Relaxed structures: Na5AuO2S

Biaxial strain was applied to Na5AuO2S in the (001) plane. Positive strain is tensile. The atoms and the rest of the lattice relaxed, so that the only stress is the imposed one.

Na5AuO2S (P4/mmm), relaxed in PBE (VASP):
{"group": "P4/mmm", "cell": {"a": 4.593, "c": 8.558}, "sites": [["Au", "1a", 0, 0, 0], ["Na", "1b", 0, 0, 0.5], ["Na", "4i", 0, 0.5, 0.2685], ["O", "2g", 0, 0, 0.2358], ["S", "1d", 0.5, 0.5, 0.5]]}

Na5AuO2S (P4/mmm), -0.8% biaxial strain in the (001) plane, relaxed in PBE (VASP):
{"group": "P4/mmm", "cell": {"a": 4.555, "c": 8.59}, "sites": [["Au", "1a", 0, 0, 0], ["Na", "1b", 0, 0, 0.5], ["Na", "4i", 0, 0.5, 0.2684], ["O", "2g", 0, 0, 0.235], ["S", "1d", 0.5, 0.5, 0.5]]}

Na5AuO2S (P4/mmm), -1.6% biaxial strain in the (001) plane, relaxed in PBE (VASP):
{"group": "P4/mmm", "cell": {"a": 4.518, "c": 8.624}, "sites": [["Au", "1a", 0, 0, 0], ["Na", "1b", 0, 0, 0.5], ["Na", "4i", 0, 0.5, 0.2683], ["O", "2g", 0, 0, 0.2342], ["S", "1d", 0.5, 0.5, 0.5]]}

Na5AuO2S (P4/mmm), -2.4% biaxial strain in the (001) plane, relaxed in PBE (VASP):
{"group": "P4/mmm", "cell": {"a": 4.481, "c": 8.661}, "sites": [["Au", "1a", 0, 0, 0], ["Na", "1b", 0, 0, 0.5], ["Na", "4i", 0, 0.5, 0.2682], ["O", "2g", 0, 0, 0.2333], ["S", "1d", 0.5, 0.5, 0.5]]}

Na5AuO2S (P4/mmm), -2.4% biaxial strain in the (001) plane, other dimensions held, relaxed in PBE (VASP):
{"group": "P4/mmm", "cell": {"a": 4.481, "c": 8.56}, "sites": [["Au", "1a", 0, 0, 0], ["Na", "1b", 0, 0, 0.5], ["Na", "4i", 0, 0.5, 0.2686], ["O", "2g", 0, 0, 0.2352], ["S", "1d", 0.5, 0.5, 0.5]]}
